Computed properties of SbInP2 (Cm)

SbInP2 was derived from BiInP2 (Cm; itself made from GeP by substitution) by replacing Bi by Sb.

PBEsol: plane-wave DFT (VASP), gave the structure
PET-OMat-S: machine-learned potential, relaxed for itself

Computing times, on virtual CPUs of a shared server
Method | k-points | One run
PBEsol (VASP) | 7×7×3 | 3.2 min on 4 CPUs
PET-OMat-S | n/a | under 1 s on 1 CPU
One run is the wall time to compute the 12-atom cell from scratch, at fixed geometry with those k-points, plus any analysis of its bands, orbitals and charges, which differs between methods.

The formation energy's elemental references include orthorhombic P.

The crystal is monoclinic (Cm). Its primitive cell in fractional coordinates:
a, b, c = 3.98, 7.725, 9.539 Å; α, β, γ = 93.46°, 90°, 104.93°
P 0.0275 0.0549 0.8655
P 0.9803 0.9606 0.1707
P 0.3863 0.7726 0.7936
P 0.6183 0.2366 0.2046
P 0.6674 0.3348 0.5395
P 0.3035 0.607 0.4603
In 0.3942 0.7883 0.0592
In 0.7845 0.569 0.75
In 0.9063 0.8126 0.4051
Sb 0.6339 0.2677 0.9369
Sb 0.2337 0.4674 0.2126
Sb 0.0642 0.1283 0.602

In has 3 P at 2.52 to 2.59 and 1 Sb at 2.88 to 2.96 Å.

Method | Formation energy (eV/atom) | Volume per atom (Å³) | Bulk modulus (GPa)
PBEsol | 0.104 | 23.57 | n/a
PET-OMat-S | 0.107 | 25.22 | 30

It has no band gap in PBEsol.

At 0 K, PET-OMat-S finds no imaginary vibration in a supercell of 24 atoms. In PBEsol it is unstable against its elements.